Crystal record: CdHg2ZnTeS3 (Cm)

CdHg2ZnTeS3 was derived from CdHg2ZnTe4 (Cm; itself made from CdTe by substitution) by replacing 75% of the Te by S in an ordered pattern.

Method
The geometry is from r2SCAN (our DFT code, 500 eV cutoff) under symmetry constraints. Values from the hybrid HSE06 (our DFT code) and PBEsol (our DFT code) follow a separate relaxation.

Computing times, on virtual CPUs of a shared AMD EPYC server
Method | k-points | One run
r2SCAN (our DFT code) | 6×6×4 | 1.9 min on 1 CPU
PBEsol (our DFT code) | 6×6×4 | 68 s on 1 CPU
rMS-RPBEl (VASP) | 6×6×4 | not given
MS2 (GPAW) | 6×6×4 | not given
SOGGA11-X (VASP) | 4×4×2 | not given
HSE06 (our DFT code) | 4×4×2 | 97 s on 1 CPU
One run is the wall time to compute the 8-atom cell from scratch, at fixed geometry with those k-points, plus any analysis of its bands, orbitals and charges, which differs between methods. Semilocal runs correct the energies, forces and stresses of HSE06 (our DFT code) for a coarse k-mesh, and a single run's time leaves them out.

Spin-orbit coupling is left out of the properties listed below, though the crystal holds Hg and Te. The formation energy's elemental references include the S8 molecule. The HSE06 k-mesh is coarse, which can put its gap about 0.1 eV off.

Structure
{"space_group": "Cm (No. 8)", "abc_angstrom": [14.169, 4.177, 7.226], "angles": [90, 99.96, 90], "sites": [["Zn", "2a", 0.9811, 0, 0.9903], ["Cd", "2a", 0.7606, 0, 0.2697], ["S", "2a", 0.6904, 0, 0.5654], ["Te", "2a", 0.17, 0, 0.06], ["S", "2a", 0.9403, 0, 0.296], ["S", "2a", 0.4411, 0, 0.8211], ["Hg", "2a", 0.508, 0, 0.4969], ["Hg", "2a", 0.2585, 0, 0.7506]]}

Properties
Method | Band gap (eV) | Formation energy (eV/atom) | Volume per atom (Å³) | Bulk modulus (GPa)
r2SCAN | 0.00 | −0.448 | 26.33 | n/a
HSE06 | 0.51 | −0.463 | 26.44 | n/a
PBEsol | 0.00 | −0.350 | 25.65 | 56

It has no band gap in r2SCAN. SOGGA11-X typically makes a semiconductor's gap 1.6 eV too wide. The hybrid SOGGA11-X in the program VASP disagrees on the band gap, giving 2.07 eV.

Stability
At 0 K, r2SCAN finds no imaginary vibration at the zone centre. Its r2SCAN energy of mixing from CdHg2ZnTe4 and CdHg2ZnS4 in the Cm structure is +60 meV/atom.